Crystal record: MnReFe4Al6 (C2/m)

MnReFe4Al6 was derived from MnFe2Ga3 (Cmmm) by replacing Ga by Al, then replacing 50% of the Mn by Re in an ordered pattern.

How was it computed?
We optimised the atoms and lattice with plane-wave PBEsol in VASP, keeping the symmetry. For comparison we relaxed it with the machine-learned potential PET-OMat-S.

Computing times, on virtual CPUs of a shared Intel Xeon server
Method | k-points | One run
PBEsol (VASP) | 7×7×5 | not given
MS0 (VASP) | 7×7×5 | not given
PET-OMat-S | n/a | under 1 s on 1 CPU
PBEsol+DMFT (w2dynamics) | 8×8×6 | 7.9 min on 16 CPUs
One run is the wall time to compute the 12-atom cell from scratch, at fixed geometry with those k-points, plus any analysis of its bands, orbitals and charges, which differs between methods. DMFT's k-points and times are for primitive cells, which can have fewer atoms, and one run covers its bands and all the iterations of its loop.

A machine-learned potential finds that this structure, once disturbed, distorts and gains at least 6 meV per atom. The formation energy's elemental references include antiferromagnetic fcc Mn. Bulk MnReFe4Al6 was computed with parallel spins. At its relaxed geometry under PBEsol, one antiparallel start ends within 15 meV per magnetic atom, so the true order is left open. The k-mesh alone changes the proportions of a cell here by 4.4%, so axial ratios and single lattice constants are uncertain by about that much.

Where are the atoms?
The crystal is monoclinic (C2/m). Its primitive cell in POSCAR format:
MnReFe4Al6
1.0
4.1226 -0.0201 2.8942
-4.1226 0.0201 2.8942
2.0913 -6.1709 0
Re Mn Fe Al
1 1 4 6
Direct
0 0 0
0.5 0.5 0
0.1735 0.8265 0.3253
0.6659 0.3341 0.3299
0.3341 0.6659 0.6701
0.8265 0.1735 0.6747
0.5 0 0
0 0.5 0
0.334 0.1623 0.6511
0.8377 0.666 0.6511
0.666 0.8377 0.3489
0.1623 0.334 0.3489

What does the calculation predict?
Property | PBEsol | PET-OMat-S
Formation energy (eV/atom) | −0.255 | −0.253
Spin moment per atom (μB) | 0.45 | n/a
Volume per atom (Å³) | 12.25 | 12.62
Bulk modulus (GPa) | n/a | 162

It has no band gap in PBEsol, and the states at the Fermi level are mainly Fe d. Dynamical mean-field theory (PBEsol+DMFT in w2dynamics; U = 6.6 eV and J = 0.82 eV on Fe d; U = 6 eV and J = 0.76 eV on Mn d) describes the paramagnet at 600 K. Such results depend on U and J. The paramagnet is a metal whose carriers scatter off the localised d electrons of Mn, so no mass enhancement is given. It has unscreened d moments of up to 2.6 μB.

What is known of its stability?
At 0 K, PET-OMat-S finds it unstable, with imaginary vibration at the zone centre (down to 91i cm⁻¹).